Relaxed structures: K3AuSn4

Hydrostatic pressure was applied to K3AuSn4. The atoms and the lattice relaxed at each pressure.

K3AuSn4 (Pmmn), relaxed in HSE06 (VASP):
{"group": "Pmmn", "origin": 2, "cell": {"a": 7.097, "b": 12.677, "c": 6.601}, "sites": [["Au", "2b", 0.25, 0.75, 0.1893], ["K", "2a", 0.25, 0.25, 0.9323], ["K", "4e", 0.25, 0.007, 0.3332], ["Sn", "4e", 0.25, 0.6272, 0.8362], ["Sn", "4f", 0.0298, 0.75, 0.5442]]}

K3AuSn4 (Pmmn), relaxed in PBEsol (VASP):
{"group": "Pmmn", "origin": 2, "cell": {"a": 6.905, "b": 12.506, "c": 6.532}, "sites": [["Au", "2b", 0.25, 0.75, 0.1871], ["K", "2a", 0.25, 0.25, 0.9406], ["K", "4e", 0.25, 0.0047, 0.3314], ["Sn", "4e", 0.25, 0.6258, 0.8345], ["Sn", "4f", 0.0223, 0.75, 0.5393]]}

K3AuSn4 (Pmmn), at 1 GPa, relaxed in HSE06 (VASP):
{"group": "Pmmn", "origin": 2, "cell": {"a": 6.954, "b": 12.304, "c": 6.548}, "sites": [["Au", "2b", 0.25, 0.75, 0.1859], ["K", "2a", 0.25, 0.25, 0.9351], ["K", "4e", 0.25, 0.008, 0.3317], ["Sn", "4e", 0.25, 0.6232, 0.8335], ["Sn", "4f", 0.0262, 0.75, 0.5418]]}

K3AuSn4 (Pmmn), at 1 GPa, relaxed in PBEsol (VASP):
{"group": "Pmmn", "origin": 2, "cell": {"a": 6.787, "b": 12.144, "c": 6.479}, "sites": [["Au", "2b", 0.25, 0.75, 0.1836], ["K", "2a", 0.25, 0.25, 0.9428], ["K", "4e", 0.25, 0.0058, 0.3302], ["Sn", "4e", 0.25, 0.6216, 0.8317], ["Sn", "4f", 0.019, 0.75, 0.5371]]}

K3AuSn4 (Pmmn), at 1 GPa, relaxed in r2SCAN (VASP):
{"group": "Pmmn", "origin": 2, "cell": {"a": 6.931, "b": 12.196, "c": 6.532}, "sites": [["Au", "2b", 0.25, 0.75, 0.1835], ["K", "2a", 0.25, 0.25, 0.9371], ["K", "4e", 0.25, 0.0073, 0.3304], ["Sn", "4e", 0.25, 0.6217, 0.8321], ["Sn", "4f", 0.0251, 0.75, 0.5388]]}

K3AuSn4 (Pmmn), at 2 GPa, relaxed in HSE06 (VASP):
{"group": "Pmmn", "origin": 2, "cell": {"a": 6.851, "b": 12.008, "c": 6.503}, "sites": [["Au", "2b", 0.25, 0.75, 0.1823], ["K", "2a", 0.25, 0.25, 0.9377], ["K", "4e", 0.25, 0.0086, 0.3298], ["Sn", "4e", 0.25, 0.6198, 0.8305], ["Sn", "4f", 0.0236, 0.75, 0.5392]]}

K3AuSn4 (Pmmn), at 2 GPa, relaxed in PBEsol (VASP):
{"group": "Pmmn", "origin": 2, "cell": {"a": 6.698, "b": 11.857, "c": 6.436}, "sites": [["Au", "2b", 0.25, 0.75, 0.1798], ["K", "2a", 0.25, 0.25, 0.945], ["K", "4e", 0.25, 0.0066, 0.3283], ["Sn", "4e", 0.25, 0.618, 0.8286], ["Sn", "4f", 0.0169, 0.75, 0.5345]]}

K3AuSn4 (Pmmn), at 2 GPa, relaxed in r2SCAN (VASP):
{"group": "Pmmn", "origin": 2, "cell": {"a": 6.831, "b": 11.927, "c": 6.488}, "sites": [["Au", "2b", 0.25, 0.75, 0.1796], ["K", "2a", 0.25, 0.25, 0.9402], ["K", "4e", 0.25, 0.0079, 0.3281], ["Sn", "4e", 0.25, 0.6185, 0.8287], ["Sn", "4f", 0.0225, 0.75, 0.5359]]}

K3AuSn4 (Pmmn), at 3 GPa, relaxed in HSE06 (VASP):
{"group": "Pmmn", "origin": 2, "cell": {"a": 6.769, "b": 11.762, "c": 6.463}, "sites": [["Au", "2b", 0.25, 0.75, 0.1785], ["K", "2a", 0.25, 0.25, 0.9402], ["K", "4e", 0.25, 0.0091, 0.3275], ["Sn", "4e", 0.25, 0.6167, 0.8274], ["Sn", "4f", 0.0217, 0.75, 0.5364]]}

K3AuSn4 (Pmmn), at 3 GPa, relaxed in PBEsol (VASP):
{"group": "Pmmn", "origin": 2, "cell": {"a": 6.629, "b": 11.613, "c": 6.397}, "sites": [["Au", "2b", 0.25, 0.75, 0.1746], ["K", "2a", 0.25, 0.25, 0.9483], ["K", "4e", 0.25, 0.0073, 0.3251], ["Sn", "4e", 0.25, 0.6149, 0.824], ["Sn", "4f", 0.0151, 0.75, 0.5302]]}

K3AuSn4 (Pmmn), at 3 GPa, relaxed in r2SCAN (VASP):
{"group": "Pmmn", "origin": 2, "cell": {"a": 6.754, "b": 11.696, "c": 6.448}, "sites": [["Au", "2b", 0.25, 0.75, 0.1758], ["K", "2a", 0.25, 0.25, 0.9428], ["K", "4e", 0.25, 0.0086, 0.3256], ["Sn", "4e", 0.25, 0.6155, 0.8255], ["Sn", "4f", 0.0206, 0.75, 0.5331]]}
